Relaxed structures: Pt2CuAl

One point defect at a time was put into Pt2CuAl: Al vacancy; Cu vacancy; Pt vacancy. The perfect cell has 32 atoms. Its lattice was held, and the atoms relaxed.

A neutral Al vacancy in Pt2CuAl (Pmmm), 32-atom cell, relaxed in r2SCAN:
{"group": "Fmmm", "cell": {"a": 11.278, "b": 11.34, "c": 13.76}, "sites": [["Al", "4b", 0, 0, 0.5], ["Al", "8c", 0, 0.25, 0.25], ["Al", "8h", 0, 0.238, 0], ["Al", "8i", 0, 0, 0.2491], ["Cu", "8d", 0.25, 0, 0.25], ["Cu", "8e", 0.25, 0.25, 0], ["Cu", "8f", 0.25, 0.25, 0.25], ["Cu", "8g", 0.2438, 0, 0], ["Pt", "32p", 0.1241, 0.1245, 0.1266], ["Pt", "32p", 0.1243, 0.1248, 0.3767]]}

A neutral Al vacancy in Pt2CuAl (Pmmm), 32-atom cell, relaxed in PBEsol:
{"group": "Fmmm", "cell": {"a": 11.202, "b": 11.288, "c": 13.773}, "sites": [["Al", "4b", 0, 0, 0.5], ["Al", "8c", 0, 0.25, 0.25], ["Al", "8h", 0, 0.2377, 0], ["Al", "8i", 0, 0, 0.2492], ["Cu", "8d", 0.25, 0, 0.25], ["Cu", "8e", 0.25, 0.25, 0], ["Cu", "8f", 0.25, 0.25, 0.25], ["Cu", "8g", 0.2441, 0, 0], ["Pt", "32p", 0.1246, 0.1243, 0.1263], ["Pt", "32p", 0.1247, 0.1249, 0.3766]]}

A neutral Cu vacancy in Pt2CuAl (Pmmm), 32-atom cell, relaxed in r2SCAN:
{"group": "Fmmm", "cell": {"a": 11.278, "b": 11.34, "c": 13.76}, "sites": [["Al", "8d", 0.25, 0, 0.25], ["Al", "8e", 0.25, 0.25, 0], ["Al", "8f", 0.25, 0.25, 0.25], ["Al", "8g", 0.2462, 0, 0.5], ["Cu", "4a", 0, 0, 0], ["Cu", "8c", 0, 0.25, 0.25], ["Cu", "8h", 0, 0.2497, 0.5], ["Cu", "8i", 0, 0, 0.2509], ["Pt", "32p", 0.1243, 0.1241, 0.3767], ["Pt", "32p", 0.126, 0.125, 0.1249]]}

A neutral Cu vacancy in Pt2CuAl (Pmmm), 32-atom cell, relaxed in PBEsol:
{"group": "Fmmm", "cell": {"a": 11.202, "b": 11.288, "c": 13.773}, "sites": [["Al", "8d", 0.25, 0, 0.25], ["Al", "8e", 0.25, 0.25, 0], ["Al", "8f", 0.25, 0.25, 0.25], ["Al", "8g", 0.2462, 0, 0.5], ["Cu", "4a", 0, 0, 0], ["Cu", "8c", 0, 0.25, 0.25], ["Cu", "8h", 0, 0.2499, 0], ["Cu", "8i", 0, 0, 0.251], ["Pt", "32p", 0.1239, 0.1242, 0.3769], ["Pt", "32p", 0.1256, 0.1249, 0.125]]}

A neutral Pt vacancy in Pt2CuAl (Pmmm), 32-atom cell, relaxed in r2SCAN:
{"group": "Fmm2", "cell": {"a": 11.34, "b": 13.76, "c": 11.278}, "sites": [["Al", "16e", 0.1251, 0.1242, 0.2484], ["Al", "16e", 0.1253, 0.1258, 0.7502], ["Cu", "16e", 0.1206, 0.1193, 0.0047], ["Cu", "16e", 0.1238, 0.1242, 0.4993], ["Pt", "4a", 0, 0, 0.3642], ["Pt", "4a", 0, 0, 0.6244], ["Pt", "4a", 0, 0, 0.872], ["Pt", "8b", 0.25, 0.25, 0.1241], ["Pt", "8b", 0.25, 0.25, 0.3747], ["Pt", "8c", 0, 0.2475, 0.1263], ["Pt", "8c", 0, 0.2481, 0.8764], ["Pt", "8d", 0.2485, 0, 0.1262], ["Pt", "8d", 0.2496, 0, 0.8743]]}

A neutral Pt vacancy in Pt2CuAl (Pmmm), 32-atom cell, relaxed in PBEsol:
{"group": "Fmm2", "cell": {"a": 11.288, "b": 13.773, "c": 11.202}, "sites": [["Al", "16e", 0.1247, 0.1239, 0.248], ["Al", "16e", 0.1253, 0.1257, 0.7503], ["Cu", "16e", 0.1206, 0.1197, 0.0048], ["Cu", "16e", 0.124, 0.1243, 0.4992], ["Pt", "4a", 0, 0, 0.3658], ["Pt", "4a", 0, 0, 0.624], ["Pt", "4a", 0, 0, 0.8727], ["Pt", "8b", 0.25, 0.25, 0.1236], ["Pt", "8b", 0.25, 0.25, 0.3749], ["Pt", "8c", 0, 0.2482, 0.1258], ["Pt", "8c", 0, 0.2482, 0.8767], ["Pt", "8d", 0.2491, 0, 0.1257], ["Pt", "8d", 0.2496, 0, 0.8748]]}
